Monoclinic Pd4Ni2Si7Ge from first principles

This crystal was modelled from Pd2NiGe4 (R-3m) by replacing 87.5% of the Ge by Si in an ordered pattern.

Method
The geometry is from r2SCAN (our DFT code, 500 eV cutoff) under symmetry constraints. Single-point runs followed with the hybrid HSE06 (our DFT code) and the hybrid HSE12s (our DFT code). Values from PBEsol (our DFT code) follow a separate relaxation.

Computing times, on virtual CPUs of a shared AMD EPYC server
Method | k-points | One run
r2SCAN (our DFT code) | 8×5×8 | 4.4 min on 1 CPU
r2SCAN (VASP) | 8×5×8 | not given
PBEsol (our DFT code) | 8×5×8 | 2.7 min on 1 CPU
r2SCAN (our DFT code, second run) | 8×5×8 | 2.1 min on 2 CPUs
HSE06 (our DFT code) | 8×5×8 | 3.8 min on 12 CPUs
HSE12s (our DFT code) | 8×5×8 | 3.5 min on 12 CPUs
PBEsol+DMFT (w2dynamics) | 10×6×10 | not given
One run is the wall time to compute the 14-atom cell from scratch, at fixed geometry with those k-points, plus any analysis of its bands, orbitals and charges, which differs between methods. DMFT's k-points and times are for primitive cells, which can have fewer atoms, and one run covers its bands and all the iterations of its loop.

The properties listed below are for a state with no moment on Ni. HSE06 tends to make a metal's bands too wide and its moments too large, so a GGA is often nearer to measurement. HSE12s tends to make a metal's bands too wide and its moments too large, so a GGA is often nearer to measurement. HSE12s is a refit of the screened hybrid HSE06, with more exact exchange of half the range. The density of states is a broadened average over interpolated bands, and can be 20% or more from the value at the Fermi level itself.

Properties
Property | Method and value
Formation energy (eV/atom) | r2SCAN gives −0.281, PBEsol gives −0.387
Volume per atom (Å³) | r2SCAN gives 15.01, PBEsol gives 14.72
Density of states within 0.4 eV of E_F (states/eV per atom) | r2SCAN gives 0.30, HSE06 gives 0.24, PBEsol gives 0.32, HSE12s gives 0.25

It has no band gap in r2SCAN. It has none in HSE06 or HSE12s either. The machine-learned potential MACE-MPA-0 has no result, as it relaxes the crystal to another structure. Dynamical mean-field theory (PBEsol+DMFT in w2dynamics; U = 8.5 eV and J = 0.93 eV on Ni d; U = 5.1 eV and J = 0.7 eV on Pd d) describes the paramagnet at 600 K. Such results depend on U and J. The paramagnet is a Fermi liquid. It has a mass enhancement of 1.0 and no large unscreened d moment.

Stability
Its r2SCAN energy of mixing from Pd2NiGe4 and Pd2NiSi4 in the R-3m structure is +3 meV/atom.

Structure
The crystal is monoclinic (Cm). Its primitive cell in POSCAR format:
Pd4Ni2Si7Ge
1.0
-3.7425 0 0
0 -6.3848 0.0702
1.8713 0.9655 8.7808
Ni Si Ge Pd
2 7 1 4
Direct
0.999 0.0044 0.998
0.5016 0.4923 0.0032
0.2983 0.0971 0.5966
0.781 0.5751 0.5619
0.7238 0.9364 0.4476
0.0478 0.6821 0.0955
0.5483 0.1682 0.0967
0.4512 0.8149 0.9024
0.9497 0.3255 0.8995
0.1982 0.4011 0.3965
0.1441 0.0252 0.2883
0.643 0.6172 0.2859
0.3555 0.4575 0.7109
0.8585 0.903 0.717